Relaxed structures: RuAl

In RuAl, every Al atom was replaced by Si, Ti or Ga. Each began in the structure of RuAl, and the atoms and the lattice relaxed within its symmetry.

RuGa (Pm-3m), relaxed in RPBE (SIESTA):
{"group": "Pm-3m", "cell": {"a": 3.059}, "sites": [["Ga", "1a", 0, 0, 0], ["Ru", "1b", 0.5, 0.5, 0.5]]}

RuGa (Pm-3m), held on the lattice of RuAl, relaxed in PBEsol (VASP):
{"group": "Pm-3m", "cell": {"a": 2.976}, "sites": [["Ga", "1a", 0, 0, 0], ["Ru", "1b", 0.5, 0.5, 0.5]]}

RuGa (Pm-3m), held on the lattice of RuAl, relaxed in RPBE (SIESTA):
{"group": "Pm-3m", "cell": {"a": 3.017}, "sites": [["Ga", "1a", 0, 0, 0], ["Ru", "1b", 0.5, 0.5, 0.5]]}
